Computed properties of RbAgS (P4/nmm)

This crystal was derived from RbNaS (P4/nmm) by replacing Na by Ag.

How was it computed?
Structure relaxed by PBEsol in the program Quantum ESPRESSO. Also run on that structure: G0W0@PBE (ABINIT) and r2SCAN (GPAW). Relaxed separately: the machine-learned potential PET-MAD-S 1.6.

Computing times, on virtual CPUs of a shared server
Method | k-points | One run
PBEsol (Quantum ESPRESSO) | 5×5×3 | 3.2 min on 1 CPU
r2SCAN (GPAW) | 5×5×3 | not given
HSE06+D3(BJ) (VASP) | 3×3×2 | not given
G0W0@PBE (ABINIT) | 2×2×2 | not given
PET-MAD-S 1.6 | n/a | under 1 s on 1 CPU
One run is the wall time to compute the 6-atom cell from scratch, at fixed geometry with those k-points, plus any analysis of its bands, orbitals and charges, which differs between methods.

The G0W0@PBE gap is rough, as its k-mesh is coarse. The formation energy's elemental references include the S8 molecule.

Where are the atoms?
The crystal is tetragonal (P4/nmm). Its primitive cell in extended XYZ format, in Å:
6
Lattice="4.365 0 0 0 4.365 0 0 0 7.7114" pbc="T T T"
Ag 0 0 0
Ag 2.183 2.183 0
S 2.183 0 1.539
S 0 2.183 6.172
Rb 0 2.183 2.647
Rb 2.183 0 5.064

What is known of its stability?
At 0 K, PBEsol finds no imaginary vibration at the zone centre.

What does the calculation predict?
Property | Method and value
Band gap (eV) | PBEsol gives 0.59, G0W0@PBE gives 1.45, r2SCAN gives 1.13
Formation energy (eV/atom) | PBEsol gives −0.614, PET-MAD-S 1.6 gives −0.766
Volume per atom (Å³) | PBEsol gives 24.49, PET-MAD-S 1.6 gives 25.60
Bulk modulus (GPa) | PBEsol gives 31, PET-MAD-S 1.6 gives 29
Harmonic-mean electron mass (m_e) | PBEsol gives 0.178
Shear modulus (GPa) | PBEsol gives 15, PET-MAD-S 1.6 gives 14
Debye temperature from elasticity (K) | PBEsol gives 194, PET-MAD-S 1.6 gives 191

In PBEsol the gap is nearly direct; the valence edge is mainly S p and Ag d. Local-orbital RPBE in the program SIESTA disagrees on the volume per atom, giving 28.58 Å³.